Relaxed structures: Ag2O3

One point defect at a time was put into Ag2O3: O vacancy (3-fold site); O vacancy (2-fold site). The perfect cell has 30 atoms. Its lattice was held, and the atoms relaxed.

A neutral O vacancy (3-fold site) in Ag2O3 (Fdd2), 30-atom cell, relaxed in PBEsol (VASP):
29
Lattice="5.2187 0 5.5257 5.2187 0 -5.5257 -5.2187 6.4124 0" pbc="T T T"
O 2.59 3.116 -4.939
O -0.042 6.397 -4.037
Ag 3.973 2.546 -3.673
Ag 1.196 3.748 -3.702
O 2.365 5.355 -3.266
O 2.796 0.971 -3.2
Ag 6.551 0.573 -2.776
Ag -1.379 5.765 -2.754
O 5.386 2.128 -2.251
O -0.184 4.209 -2.281
O 7.986 0.893 -1.396
O -2.783 5.356 -1.341
Ag 3.886 5.543 -1.293
O 2.688 3.86 -0.989
Ag 1.398 0.65 -0.895
O 0.237 2.202 -0.416
O 5.189 4.264 -0.432
O 0.027 6.214 -0.354
Ag 3.993 2.717 0.068
Ag 1.118 4.076 0.189
O 2.797 1.116 0.463
Ag 6.664 0.425 0.886
Ag -1.448 5.818 0.895
O 5.373 2.106 1.373
O -0.321 4.292 1.587
O 2.637 3.201 2.389
O 5.244 0.219 3.345
Ag 4 2.528 3.686
Ag 1.297 3.748 3.698
